Relaxed structures: CrPS4

In a sheet of CrPS4, every P atom was replaced by As, Sb or Bi. Each began in the structure of CrPS4, and the atoms and the in-plane lattice relaxed within its symmetry.

A sheet of CrPS4, spin-polarized, relaxed in PBEsol (GPAW):
12
Lattice="6.4737 0.0047 0 -2.515 5.9652 0 0 0 16.6389" pbc="T T F"
S 3.315 2.265 6.505
S -1.27 5.108 6.505
S 0.132 2.128 7.14
P 4.862 3.289 7.324
S 1.878 5.268 7.417
Cr 0.018 0.027 8.319
Cr 2.023 3.051 8.319
S 4.122 3.78 9.222
P 1.138 5.759 9.315
S 1.909 0.95 9.499
S 5.2 0.818 10.134
S 0.797 3.935 10.134

A sheet of CrAsS4, spin-polarized, relaxed in PBEsol (GPAW):
12
Lattice="6.8013 -0.5595 0 -3.1622 6.0474 0 0 0 16.7525" pbc="T T F"
S 3.392 1.707 7.011
S 0.051 2.003 7.012
S -1.538 5.088 7.011
S 2.004 4.658 7.11
As 3.503 -0.286 8.367
Cr 0.111 0.168 8.376
Cr 1.765 2.662 8.376
As -1.626 3.115 8.385
S 3.511 3.659 9.642
S 5.285 0.563 9.742
S 1.825 0.827 9.74
S 0.253 3.789 9.742

A sheet of CrSbS4, spin-polarized, not the ground state, relaxed in PBEsol (GPAW):
12
Lattice="7.0198 -0.4628 0 -3.1582 6.2863 0 0 0 16.9043" pbc="T T F"
S 3.532 1.916 7.02
S -1.557 5.29 7.02
S 0.222 2.014 7.127
S 2.153 4.926 7.127
Sb 3.54 -0.186 8.452
Cr 0.03 0.045 8.452
Cr 1.961 2.957 8.452
Sb -1.549 3.189 8.452
S 1.769 0.989 9.777
S 3.7 3.9 9.778
S 5.479 0.624 9.885
S 0.39 3.999 9.885

A sheet of CrBiS4, spin-polarized, relaxed in PBEsol (GPAW):
12
Lattice="7.2484 -0.579 0 -3.3542 6.4517 0 0 0 17.0371" pbc="T T F"
S 3.479 1.987 7.046
S -1.823 5.502 7.046
S 0.267 2.003 7.19
S 2.214 4.939 7.19
Bi 3.655 -0.244 8.519
Cr 0.03 0.046 8.519
Cr 1.978 2.982 8.519
Bi -1.647 3.272 8.519
S 1.741 1.025 9.847
S 3.688 3.962 9.847
S 5.778 0.462 9.991
S 0.476 3.978 9.991

A sheet of CrAsS4, held on the lattice of CrPS4, spin-polarized, relaxed in PBEsol (GPAW):
12
Lattice="6.474 0.005 0 -2.5148 5.9655 0 0 0 16.6389" pbc="T T F"
S 3.201 2.207 6.468
S -1.261 5.237 6.468
S 0.265 2.04 7.048
As 4.902 3.263 7.283
S 1.924 5.238 7.361
Cr 0.024 0.036 8.319
Cr 2.018 3.043 8.319
S 4.076 3.811 9.278
As 1.098 5.786 9.356
S 1.776 1.038 9.591
S 5.314 0.876 10.171
S 0.787 3.808 10.171
